Relaxed structures: CdZn3SeSTe2

In CdZn3SeSTe2, one S atom in 4 was replaced by Cl or Br. All runs used one cell of 32 atoms, in which the atoms and the lattice relaxed.

Cl substituting for S in CdZn3SeSTe2 (Cm), 1 in 4, relaxed in PBE:
32
Lattice="-0.0098 8.634 -6.0127 0.0098 8.634 6.0127 8.5995 0 6.0267" pbc="T T T"
Cl 2.323 8.634 -1.403
Zn 4.41 8.634 -0.035
Te 0.01 6.374 1.557
Te 8.536 6.39 1.565
Te 4.306 6.533 1.583
Te 4.306 10.735 1.583
Te 0.01 10.894 1.557
Te 8.536 10.878 1.565
Zn 2.146 2.637 2.894
Zn 2.146 14.631 2.894
Zn 2.152 6.602 3.145
Zn 2.152 10.666 3.145
Zn 6.477 2.232 3.197
Zn 6.423 6.402 3.207
Zn 6.423 10.866 3.207
Zn 6.477 15.036 3.197
S 2.247 8.634 4.443
S 6.549 4.321 4.454
Se 2.059 4.462 4.509
Se 6.315 8.634 4.455
Se 2.059 12.806 4.509
S 6.549 12.947 4.454
Zn 4.204 8.634 5.844
Cd 4.392 4.333 5.885
Zn 8.487 4.31 5.861
Cd 0.083 8.634 5.859
Cd 4.392 12.935 5.885
Zn 8.487 12.958 5.861
Cd 8.513 8.634 5.956
Te 4.334 6.572 7.602
Te 4.334 10.696 7.602
Se 6.396 8.634 10.466

Br substituting for S in CdZn3SeSTe2 (Cm), 1 in 4, relaxed in PBE:
32
Lattice="-0.0079 8.614 -6.0228 0.0079 8.614 6.0228 8.6246 0 6.0341" pbc="T T T"
Br 2.258 8.614 -1.531
Zn 4.566 8.614 0.039
Te 0.009 6.349 1.571
Te 8.571 6.374 1.563
Te 4.32 6.5 1.594
Te 4.32 10.728 1.594
Te 0.009 10.879 1.571
Te 8.571 10.854 1.563
Zn 2.151 2.509 2.953
Zn 2.151 14.719 2.953
Zn 6.492 2.244 3.188
Zn 6.454 6.372 3.2
Zn 2.157 6.582 3.158
Zn 2.157 10.646 3.158
Zn 6.454 10.856 3.2
Zn 6.492 14.984 3.188
Se 6.3 8.614 4.437
S 6.571 4.309 4.467
Se 2.061 4.423 4.498
S 2.258 8.614 4.456
Se 2.061 12.805 4.498
S 6.571 12.919 4.467
Cd 4.391 4.326 5.871
Zn 8.528 4.296 5.862
Cd 0.091 8.614 5.871
Zn 4.216 8.614 5.862
Cd 4.391 12.902 5.871
Zn 8.528 12.932 5.862
Cd 8.418 8.614 6.012
Te 4.346 6.547 7.604
Te 4.346 10.681 7.604
Se 6.44 8.614 10.466
